Relaxed structures: CaS

In CaS, a fraction x of the S atoms was replaced by Te. Every composition used one cell of 8 atoms with 4 of these sites, and the atoms and the lattice relaxed.

CaS (Fm-3m), relaxed in SCAN (VASP):
{"group": "Fm-3m", "cell": {"a": 5.692}, "sites": [["Ca", "4a", 0, 0, 0], ["S", "4b", 0, 0, 0.5]]}

Ca4TeS3 (Pm-3m), relaxed in PBE (ABINIT):
{"group": "Pm-3m", "cell": {"a": 5.911}, "sites": [["Ca", "1a", 0, 0, 0], ["Ca", "3c", 0, 0.5, 0.5], ["S", "3d", 0, 0, 0.5], ["Te", "1b", 0.5, 0.5, 0.5]]}

Ca4TeS3 (Pm-3m), relaxed in SCAN (VASP):
{"group": "Pm-3m", "cell": {"a": 5.881}, "sites": [["Ca", "1a", 0, 0, 0], ["Ca", "3c", 0, 0.5, 0.5], ["S", "3d", 0, 0, 0.5], ["Te", "1b", 0.5, 0.5, 0.5]]}

Ca2TeS (P4/mmm), relaxed in PBEsol (VASP):
{"group": "P4/mmm", "cell": {"a": 4.248, "c": 6.01}, "sites": [["Ca", "1a", 0, 0, 0], ["Ca", "1d", 0.5, 0.5, 0.5], ["S", "1c", 0.5, 0.5, 0], ["Te", "1b", 0, 0, 0.5]]}

Ca2TeS (P4/mmm), relaxed in SCAN (VASP):
{"group": "P4/mmm", "cell": {"a": 4.292, "c": 6.075}, "sites": [["Ca", "1a", 0, 0, 0], ["Ca", "1d", 0.5, 0.5, 0.5], ["S", "1c", 0.5, 0.5, 0], ["Te", "1b", 0, 0, 0.5]]}

Ca4Te3S (Pm-3m), relaxed in PBEsol (VASP):
{"group": "Pm-3m", "cell": {"a": 6.162}, "sites": [["Ca", "1a", 0, 0, 0], ["Ca", "3c", 0, 0.5, 0.5], ["S", "1b", 0.5, 0.5, 0.5], ["Te", "3d", 0, 0, 0.5]]}

Ca4Te3S (Pm-3m), relaxed in SCAN (VASP):
{"group": "Pm-3m", "cell": {"a": 6.23}, "sites": [["Ca", "1a", 0, 0, 0], ["Ca", "3c", 0, 0.5, 0.5], ["S", "1b", 0.5, 0.5, 0.5], ["Te", "3d", 0, 0, 0.5]]}
